Relaxed structures: WO2

Films of WO2 with (001) faces were cut to different thicknesses. Each has the bulk's composition, and bare surfaces. The in-plane lattice was held at the bulk's, and all atoms relaxed.

The (001) surface of WO2 (P42/mnm), 4.0 Å film, relaxed in PBEsol (VASP):
9
Lattice="4.9648 0 0 0 4.9648 0 0 0 15.6725" pbc="T T F"
O 3.855 1.11 6.569
W 2.482 2.482 6.638
O 1.11 3.855 6.569
W 0 0 7.836
O 1.39 1.39 7.836
O 3.575 3.575 7.836
W 2.482 2.482 9.034
O 3.855 1.11 9.103
O 1.11 3.855 9.103

The (001) surface of WO2 (P42/mnm), 5.3 Å film, relaxed in PBEsol (VASP):
12
Lattice="4.9648 0 0 0 4.9648 0 0 0 17.0087" pbc="T T F"
O 3.826 1.138 6.556
O 1.138 3.826 6.556
W 2.482 2.482 6.79
W 0 0 7.74
O 1.372 1.372 7.84
O 3.593 3.593 7.84
O 3.854 1.111 9.168
O 1.111 3.854 9.168
W 2.482 2.482 9.269
W 0 0 10.219
O 1.344 1.344 10.453
O 3.621 3.621 10.453

The (001) surface of WO2 (P42/mnm), 6.7 Å film, relaxed in PBEsol (VASP):
15
Lattice="4.9648 0 0 0 4.9648 0 0 0 18.3449" pbc="T T F"
O 3.825 1.14 6.59
O 1.14 3.825 6.59
W 2.482 2.482 6.657
O 1.382 1.382 7.806
O 3.583 3.583 7.806
W 0 0 7.851
O 3.872 1.093 9.172
W 2.482 2.482 9.172
O 1.093 3.872 9.172
W 0 0 10.494
O 1.382 1.382 10.539
O 3.583 3.583 10.539
W 2.482 2.482 11.688
O 3.825 1.14 11.755
O 1.14 3.825 11.755
